Relaxed structures: TiPd3

In TiPd3, one Pd atom in 36 (site 2 of 2) was replaced by As or W. All runs used one cell of 48 atoms, in which the atoms and the lattice relaxed.

TiPd3 (P63/mmc), relaxed in r2SCAN+D3(BJ):
{"group": "P6_3/mmc", "cell": {"a": 5.475, "c": 8.937}, "sites": [["Pd", "6g", 0, 0.5, 0], ["Pd", "6h", 0.1665, 0.3329, 0.25], ["Ti", "2a", 0, 0, 0], ["Ti", "2d", "1/3", "2/3", 0.75]]}

As substituting for Pd (site 2 of 2) in TiPd3 (P63/mmc), 1 in 36, relaxed in r2SCAN:
{"group": "Amm2", "cell": {"a": 9.036, "b": 16.538, "c": 9.52}, "sites": [["As", "2b", 0.5, 0, 0.5091], ["Pd", "2a", 0, 0, 0.1663], ["Pd", "4c", 0.2493, 0, 0.8333], ["Pd", "4d", 0, 0.0831, 0.4168], ["Pd", "4d", 0, 0.0836, 0.9164], ["Pd", "4d", 0, 0.1655, 0.6666], ["Pd", "4d", 0, 0.2495, 0.916], ["Pd", "4e", 0.5, 0.082, 0.2564], ["Pd", "4e", 0.5, 0.0834, 0.7505], ["Pd", "4e", 0.5, 0.1657, 0.0012], ["Pd", "4e", 0.5, 0.2497, 0.751], ["Pd", "8f", 0.2481, 0.1669, 0.3327], ["Pd", "8f", 0.2499, 0.2494, 0.5831], ["Pd", "8f", 0.2505, 0.0833, 0.0837], ["Pd", "8f", 0.2525, 0.0827, 0.5807], ["Ti", "2a", 0, 0, 0.6681], ["Ti", "2b", 0.5, 0, 0.0017], ["Ti", "4c", 0.24, 0, 0.3257], ["Ti", "4d", 0, 0.1669, 0.1662], ["Ti", "4e", 0.5, 0.1738, 0.4989], ["Ti", "8f", 0.248, 0.1676, 0.834]]}

As substituting for Pd (site 2 of 2) in TiPd3 (P63/mmc), 1 in 36, relaxed in PBEsol:
{"group": "Amm2", "cell": {"a": 8.971, "b": 16.431, "c": 9.459}, "sites": [["As", "2b", 0.5, 0, 0.5104], ["Pd", "2a", 0, 0, 0.1663], ["Pd", "4c", 0.2495, 0, 0.8331], ["Pd", "4d", 0, 0.0833, 0.4169], ["Pd", "4d", 0, 0.0834, 0.9165], ["Pd", "4d", 0, 0.1656, 0.6665], ["Pd", "4d", 0, 0.2496, 0.9162], ["Pd", "4e", 0.5, 0.0822, 0.2562], ["Pd", "4e", 0.5, 0.0835, 0.7502], ["Pd", "4e", 0.5, 0.1658, 0.0013], ["Pd", "4e", 0.5, 0.2499, 0.7507], ["Pd", "8f", 0.2484, 0.1668, 0.3328], ["Pd", "8f", 0.2498, 0.2496, 0.5832], ["Pd", "8f", 0.2504, 0.0832, 0.0835], ["Pd", "8f", 0.2522, 0.0828, 0.5808], ["Ti", "2a", 0, 0, 0.668], ["Ti", "2b", 0.5, 0, 0.0015], ["Ti", "4c", 0.2406, 0, 0.326], ["Ti", "4d", 0, 0.167, 0.1664], ["Ti", "4e", 0.5, 0.1734, 0.4988], ["Ti", "8f", 0.2483, 0.1675, 0.834]]}

W substituting for Pd (site 2 of 2) in TiPd3 (P63/mmc), 1 in 36, relaxed in r2SCAN:
{"group": "Amm2", "cell": {"a": 8.989, "b": 16.519, "c": 9.575}, "sites": [["Pd", "2a", 0, 0, 0.1671], ["Pd", "4c", 0.2493, 0, 0.8343], ["Pd", "4d", 0, 0.0836, 0.9165], ["Pd", "4d", 0, 0.0839, 0.418], ["Pd", "4d", 0, 0.1665, 0.6673], ["Pd", "4d", 0, 0.2495, 0.9175], ["Pd", "4e", 0.5, 0.0817, 0.2522], ["Pd", "4e", 0.5, 0.0836, 0.7525], ["Pd", "4e", 0.5, 0.1665, 0.0013], ["Pd", "4e", 0.5, 0.2497, 0.2506], ["Pd", "8f", 0.248, 0.167, 0.3321], ["Pd", "8f", 0.2492, 0.084, 0.0817], ["Pd", "8f", 0.2496, 0.25, 0.5833], ["Pd", "8f", 0.2506, 0.0828, 0.5828], ["Ti", "2a", 0, 0, 0.6681], ["Ti", "2b", 0.5, 0, 0.0014], ["Ti", "4c", 0.2456, 0, 0.328], ["Ti", "4d", 0, 0.1675, 0.1675], ["Ti", "4e", 0.5, 0.1623, 0.4979], ["Ti", "8f", 0.2508, 0.1672, 0.8331], ["W", "2b", 0.5, 0, 0.5042]]}

W substituting for Pd (site 2 of 2) in TiPd3 (P63/mmc), 1 in 36, relaxed in PBEsol:
{"group": "Amm2", "cell": {"a": 8.931, "b": 16.409, "c": 9.509}, "sites": [["Pd", "2a", 0, 0, 0.1668], ["Pd", "4c", 0.2493, 0, 0.8341], ["Pd", "4d", 0, 0.0834, 0.9167], ["Pd", "4d", 0, 0.084, 0.4182], ["Pd", "4d", 0, 0.1665, 0.6671], ["Pd", "4d", 0, 0.2498, 0.9175], ["Pd", "4e", 0.5, 0.082, 0.2519], ["Pd", "4e", 0.5, 0.0836, 0.7522], ["Pd", "4e", 0.5, 0.1665, 0.0015], ["Pd", "4e", 0.5, 0.2496, 0.2502], ["Pd", "8f", 0.2483, 0.167, 0.3323], ["Pd", "8f", 0.2493, 0.084, 0.0817], ["Pd", "8f", 0.2496, 0.25, 0.5834], ["Pd", "8f", 0.2507, 0.0828, 0.5827], ["Ti", "2a", 0, 0, 0.668], ["Ti", "2b", 0.5, 0, 0.0012], ["Ti", "4c", 0.2457, 0, 0.3286], ["Ti", "4d", 0, 0.1673, 0.1675], ["Ti", "4e", 0.5, 0.1633, 0.4981], ["Ti", "8f", 0.2507, 0.1672, 0.8333], ["W", "2b", 0.5, 0, 0.5036]]}

W substituting for Pd (site 2 of 2) in TiPd3 (P63/mmc), 1 in 36, relaxed in r2SCAN+D3(BJ):
{"group": "Amm2", "cell": {"a": 8.937, "b": 16.423, "c": 9.52}, "sites": [["Pd", "2b", 0.5, 0, 0.4995], ["Pd", "4c", 0.2506, 0, 0.8323], ["Pd", "4d", 0, 0.0817, 0.4147], ["Pd", "4d", 0, 0.0836, 0.9141], ["Pd", "4d", 0, 0.1666, 0.6653], ["Pd", "4d", 0, 0.2497, 0.4161], ["Pd", "4e", 0.5, 0.0836, 0.7502], ["Pd", "4e", 0.5, 0.084, 0.2486], ["Pd", "4e", 0.5, 0.1666, 0.9993], ["Pd", "4e", 0.5, 0.2495, 0.7491], ["Pd", "8f", 0.2496, 0.0828, 0.0838], ["Pd", "8f", 0.2503, 0.25, 0.0834], ["Pd", "8f", 0.2508, 0.084, 0.585], ["Pd", "8f", 0.2519, 0.167, 0.3345], ["Ti", "2a", 0, 0, 0.6653], ["Ti", "2b", 0.5, 0, 0.9985], ["Ti", "4c", 0.2546, 0, 0.3387], ["Ti", "4d", 0, 0.1625, 0.1688], ["Ti", "4e", 0.5, 0.1675, 0.4991], ["Ti", "8f", 0.2492, 0.1671, 0.8336], ["W", "2a", 0, 0, 0.1627]]}
